Computed properties of Zr2W3TiC6 (P4mm)

Zr2W3TiC6 was derived from Ta2W3TiC6 (P4mm; itself made from TaC by substitution) by replacing Ta by Zr.

Method
Structure relaxed by r2SCAN in the program VASP. Relaxed separately: PBEsol (GPAW), the machine-learned potential PET-OMat-S and SG4 (VASP).

Computing times, on virtual CPUs of a shared Intel Xeon server
Method | k-points | One run
r2SCAN (VASP) | 10×10×2 | not given
r2SCAN (GPAW) | 10×10×2 | 3 min on 8 CPUs
PBEsol (GPAW) | 10×10×2 | 2.3 min on 4 CPUs
SG4 (VASP) | 10×10×2 | not given
rSCAN (VASP) | 10×10×2 | not given
PET-OMat-S | n/a | under 1 s on 1 CPU
PBEsol+DMFT (w2dynamics) | 12×12×4 | not given
One run is the wall time to compute the 12-atom cell from scratch, at fixed geometry with those k-points, plus any analysis of its bands, orbitals and charges, which differs between methods. DMFT's k-points and times are for primitive cells, which can have fewer atoms, and one run covers its bands and all the iterations of its loop.

A machine-learned potential finds that this structure, once disturbed, distorts and gains at least 6 meV per atom. The formation energy's elemental references include diamond-cubic C. SG4 is a GGA for solids, built on the semiclassical atom's expansion to fourth order. The density of states is a broadened average over interpolated bands, and can be 20% or more from the value at the Fermi level itself.

Structure
Tetragonal, P4mm (No. 99), with a = 3.165 Å, c = 13.365 Å
C 1a (0, 0, 0.1665), 1b (1/2, 1/2, 0.3339), 1a (0, 0, 0.5064), 1b (1/2, 1/2, 0.6660), 1a (0, 0, 0.8259), 1b (1/2, 1/2, 0.0030)
Ti 1b (1/2, 1/2, 0.8278)
Zr 1a (0, 0, 0.9948), 1a (0, 0, 0.3363)
W 1b (1/2, 1/2, 0.1685), 1b (1/2, 1/2, 0.4981), 1a (0, 0, 0.6728)

Properties
Method | Formation energy (eV/atom) | Volume per atom (Å³) | Bulk modulus (GPa) | Density of states within 0.4 eV of E_F (states/eV per atom)
r2SCAN | −0.403 | 11.16 | n/a | 0.37
PBEsol | −0.385 | 10.90 | n/a | 0.38
PET-OMat-S | −0.333 | 11.21 | 279 | n/a
SG4 | −0.370 | 10.89 | n/a | 0.37

It has no band gap in r2SCAN. Dynamical mean-field theory (PBEsol+DMFT in w2dynamics; U = 3.7 eV and J = 0.57 eV on Ti d) describes the paramagnet at 600 K. Such results depend on U and J. The paramagnet is a Fermi liquid. It has a mass enhancement of 1.0 and no large unscreened d moment.

Stability
At 0 K, PET-OMat-S finds it unstable, with imaginary vibration in a supercell of 48 atoms (down to 118i cm⁻¹).